Relaxed structures: Hf6CN3

Biaxial strain was applied to Hf6CN3 in the (100) plane. Positive strain is tensile. Indices refer to the conventional cell of the ordered crystal (Pm). The atoms and the rest of the lattice relaxed, so that the only stress is the imposed one.

Hf6CN3 (Pm), relaxed in PBEsol (VASP):
{"group": "Pm", "cell": {"a": 5.555, "b": 3.21, "c": 7.933, "beta": 103.43}, "sites": [["C", "1a", 0.3897, 0, 0.17], ["Hf", "1a", 0.0016, 0, 0.0004], ["Hf", "1a", 0.2227, 0, 0.6675], ["Hf", "1a", 0.7779, 0, 0.333], ["Hf", "1b", 0.2769, 0.5, 0.3343], ["Hf", "1b", 0.499, 0.5, 0.0001], ["Hf", "1b", 0.7223, 0.5, 0.6663], ["N", "1a", 0.6114, 0, 0.829], ["N", "1b", 0.1091, 0.5, 0.8309], ["N", "1b", 0.8894, 0.5, 0.1684]]}

Hf6CN3 (Pm), -1.5% biaxial strain in the (100) plane, relaxed in r2SCAN (VASP):
{"group": "Pm", "cell": {"a": 5.611, "b": 3.173, "c": 7.879, "beta": 103.22}, "sites": [["C", "1a", 0.3889, 0, 0.1684], ["Hf", "1a", 0.0035, 0, 0.0012], ["Hf", "1a", 0.2203, 0, 0.6637], ["Hf", "1a", 0.7787, 0, 0.3362], ["Hf", "1b", 0.2785, 0.5, 0.3374], ["Hf", "1b", 0.4992, 0.5, 0.0006], ["Hf", "1b", 0.7199, 0.5, 0.6631], ["N", "1a", 0.6133, 0, 0.831], ["N", "1b", 0.1095, 0.5, 0.8324], ["N", "1b", 0.8883, 0.5, 0.166]]}

Hf6CN3 (Pm), -1.5% biaxial strain in the (100) plane, relaxed in PBEsol (VASP):
{"group": "Pm", "cell": {"a": 5.59, "b": 3.162, "c": 7.814, "beta": 103.32}, "sites": [["C", "1a", 0.3894, 0, 0.1707], ["Hf", "1a", 0.0022, 0, 0.0005], ["Hf", "1a", 0.2225, 0, 0.6665], ["Hf", "1a", 0.7773, 0, 0.3337], ["Hf", "1b", 0.2766, 0.5, 0.3358], ["Hf", "1b", 0.4992, 0.5, 0.9996], ["Hf", "1b", 0.7224, 0.5, 0.6654], ["N", "1a", 0.6119, 0, 0.8287], ["N", "1b", 0.1094, 0.5, 0.8303], ["N", "1b", 0.8891, 0.5, 0.1689]]}

Hf6CN3 (Pm), -0.75% biaxial strain in the (100) plane, relaxed in r2SCAN (VASP):
{"group": "Pm", "cell": {"a": 5.594, "b": 3.197, "c": 7.939, "beta": 103.33}, "sites": [["C", "1a", 0.3891, 0, 0.1681], ["Hf", "1a", 0.0031, 0, 0.0012], ["Hf", "1a", 0.2207, 0, 0.664], ["Hf", "1a", 0.7788, 0, 0.336], ["Hf", "1b", 0.2785, 0.5, 0.3368], ["Hf", "1b", 0.499, 0.5, 0.0008], ["Hf", "1b", 0.7201, 0.5, 0.6635], ["N", "1a", 0.6129, 0, 0.8312], ["N", "1b", 0.1093, 0.5, 0.8328], ["N", "1b", 0.8885, 0.5, 0.1656]]}

Hf6CN3 (Pm), -0.75% biaxial strain in the (100) plane, relaxed in PBEsol (VASP):
{"group": "Pm", "cell": {"a": 5.572, "b": 3.186, "c": 7.873, "beta": 103.36}, "sites": [["C", "1a", 0.3895, 0, 0.1704], ["Hf", "1a", 0.0019, 0, 0.0004], ["Hf", "1a", 0.2226, 0, 0.667], ["Hf", "1a", 0.7776, 0, 0.3334], ["Hf", "1b", 0.2767, 0.5, 0.335], ["Hf", "1b", 0.4991, 0.5, 0.9999], ["Hf", "1b", 0.7224, 0.5, 0.6658], ["N", "1a", 0.6117, 0, 0.8288], ["N", "1b", 0.1093, 0.5, 0.8306], ["N", "1b", 0.8893, 0.5, 0.1686]]}

Hf6CN3 (Pm), +0.75% biaxial strain in the (100) plane, relaxed in r2SCAN (VASP):
{"group": "Pm", "cell": {"a": 5.561, "b": 3.245, "c": 8.059, "beta": 103.54}, "sites": [["C", "1a", 0.3893, 0, 0.1674], ["Hf", "1a", 0.0023, 0, 0.001], ["Hf", "1a", 0.222, 0, 0.6646], ["Hf", "1a", 0.7786, 0, 0.3357], ["Hf", "1b", 0.278, 0.5, 0.3354], ["Hf", "1b", 0.4987, 0.5, 0.0015], ["Hf", "1b", 0.7212, 0.5, 0.6642], ["N", "1a", 0.6122, 0, 0.8317], ["N", "1b", 0.109, 0.5, 0.8337], ["N", "1b", 0.8888, 0.5, 0.1649]]}

Hf6CN3 (Pm), +0.75% biaxial strain in the (100) plane, relaxed in PBEsol (VASP):
{"group": "Pm", "cell": {"a": 5.54, "b": 3.234, "c": 7.992, "beta": 103.52}, "sites": [["C", "1a", 0.3899, 0, 0.1697], ["Hf", "1a", 0.0013, 0, 0.0003], ["Hf", "1a", 0.2228, 0, 0.6681], ["Hf", "1a", 0.7782, 0, 0.3326], ["Hf", "1b", 0.2771, 0.5, 0.3334], ["Hf", "1b", 0.4989, 0.5, 0.0004], ["Hf", "1b", 0.7223, 0.5, 0.6669], ["N", "1a", 0.6111, 0, 0.8293], ["N", "1b", 0.1088, 0.5, 0.8313], ["N", "1b", 0.8896, 0.5, 0.1681]]}

Hf6CN3 (Pm), +1.5% biaxial strain in the (100) plane, relaxed in r2SCAN (VASP):
{"group": "Pm", "cell": {"a": 5.546, "b": 3.27, "c": 8.119, "beta": 103.67}, "sites": [["C", "1a", 0.3894, 0, 0.1671], ["Hf", "1a", 0.0018, 0, 0.001], ["Hf", "1a", 0.2229, 0, 0.6648], ["Hf", "1a", 0.7785, 0, 0.3356], ["Hf", "1b", 0.2777, 0.5, 0.3347], ["Hf", "1b", 0.4985, 0.5, 0.0018], ["Hf", "1b", 0.7219, 0.5, 0.6646], ["N", "1a", 0.6118, 0, 0.832], ["N", "1b", 0.1088, 0.5, 0.8341], ["N", "1b", 0.8889, 0.5, 0.1644]]}

Hf6CN3 (Pm), +1.5% biaxial strain in the (100) plane, relaxed in PBEsol (VASP):
{"group": "Pm", "cell": {"a": 5.525, "b": 3.258, "c": 8.052, "beta": 103.62}, "sites": [["C", "1a", 0.3901, 0, 0.1694], ["Hf", "1a", 0.0009, 0, 0.0003], ["Hf", "1a", 0.2229, 0, 0.6687], ["Hf", "1a", 0.7786, 0, 0.3321], ["Hf", "1b", 0.2773, 0.5, 0.3325], ["Hf", "1b", 0.4987, 0.5, 0.0006], ["Hf", "1b", 0.7223, 0.5, 0.6675], ["N", "1a", 0.6108, 0, 0.8295], ["N", "1b", 0.1086, 0.5, 0.8316], ["N", "1b", 0.8898, 0.5, 0.1678]]}

Hf6CN3 (Pm), +1.5% biaxial strain in the (100) plane, other dimensions held, relaxed in r2SCAN (VASP):
{"group": "Pm", "cell": {"a": 5.581, "b": 3.27, "c": 8.119, "beta": 103.61}, "sites": [["C", "1a", 0.3893, 0, 0.1671], ["Hf", "1a", 0.0021, 0, 0.001], ["Hf", "1a", 0.2228, 0, 0.6654], ["Hf", "1a", 0.7782, 0, 0.3349], ["Hf", "1b", 0.2776, 0.5, 0.3343], ["Hf", "1b", 0.4985, 0.5, 0.0017], ["Hf", "1b", 0.7217, 0.5, 0.6651], ["N", "1a", 0.6121, 0, 0.8319], ["N", "1b", 0.1089, 0.5, 0.834], ["N", "1b", 0.8887, 0.5, 0.1645]]}

Hf6CN3 (Pm), +1.5% biaxial strain in the (100) plane, other dimensions held, relaxed in PBEsol (VASP):
{"group": "Pm", "cell": {"a": 5.56, "b": 3.258, "c": 8.052, "beta": 103.63}, "sites": [["C", "1a", 0.3901, 0, 0.1694], ["Hf", "1a", 0.0012, 0, 0.0003], ["Hf", "1a", 0.2231, 0, 0.6694], ["Hf", "1a", 0.7782, 0, 0.3314], ["Hf", "1b", 0.2771, 0.5, 0.332], ["Hf", "1b", 0.4987, 0.5, 0.0005], ["Hf", "1b", 0.7224, 0.5, 0.6681], ["N", "1a", 0.6109, 0, 0.8294], ["N", "1b", 0.1086, 0.5, 0.8314], ["N", "1b", 0.8897, 0.5, 0.1679]]}
